Relaxed structures: TiGeO4

The Ti and Ge atoms of TiGeO4 were arranged in different patterns on the sites that they share. All patterns used one cell of 12 atoms with 4 of these sites, and the atoms and the lattice relaxed.

TiGeO4 (C2/m), C2/m order with 25% unlike pairs, relaxed in r2SCAN (VASP):
{"group": "C2/m", "cell": {"a": 10.055, "b": 3.772, "c": 7.473, "beta": 112.07}, "sites": [["Ge", "4i", 0.1259, 0, 0.4417], ["O", "4i", 0.0792, 0, 0.663], ["O", "4i", 0.086, 0, 0.1728], ["O", "4i", 0.1653, 0.5, 0.9632], ["O", "4i", 0.1706, 0.5, 0.4597], ["Ti", "4i", 0.1266, 0, 0.9431]]}

TiGeO4 (C2/m), C2/m order with 25% unlike pairs, relaxed in PBEsol (VASP):
{"group": "C2/m", "cell": {"a": 10.073, "b": 3.773, "c": 7.471, "beta": 112.16}, "sites": [["Ge", "4i", 0.1255, 0, 0.442], ["O", "4i", 0.079, 0, 0.6644], ["O", "4i", 0.0852, 0, 0.1717], ["O", "4i", 0.1658, 0.5, 0.9653], ["O", "4i", 0.171, 0.5, 0.4597], ["Ti", "4i", 0.1275, 0, 0.9454]]}

TiGeO4 (C2/m), C2/m order with 75% unlike pairs, relaxed in r2SCAN (VASP):
{"group": "C2/m", "cell": {"a": 10.253, "b": 3.71, "c": 7.445, "beta": 111.22}, "sites": [["Ge", "4i", 0.1155, 0.5, 0.1831], ["O", "4i", 0.078, 0.5, 0.4124], ["O", "4i", 0.0814, 0.5, 0.9164], ["O", "4i", 0.1575, 0, 0.2055], ["O", "4i", 0.1868, 0, 0.7147], ["Ti", "4i", 0.133, 0.5, 0.6861]]}

TiGeO4 (C2/m), C2/m order with 75% unlike pairs, relaxed in PBEsol (VASP):
{"group": "C2/m", "cell": {"a": 10.297, "b": 3.701, "c": 7.44, "beta": 111.07}, "sites": [["Ge", "4i", 0.1155, 0.5, 0.183], ["O", "4i", 0.0769, 0.5, 0.4127], ["O", "4i", 0.0806, 0.5, 0.9149], ["O", "4i", 0.1594, 0, 0.2064], ["O", "4i", 0.1869, 0, 0.7141], ["Ti", "4i", 0.1324, 0.5, 0.6852]]}
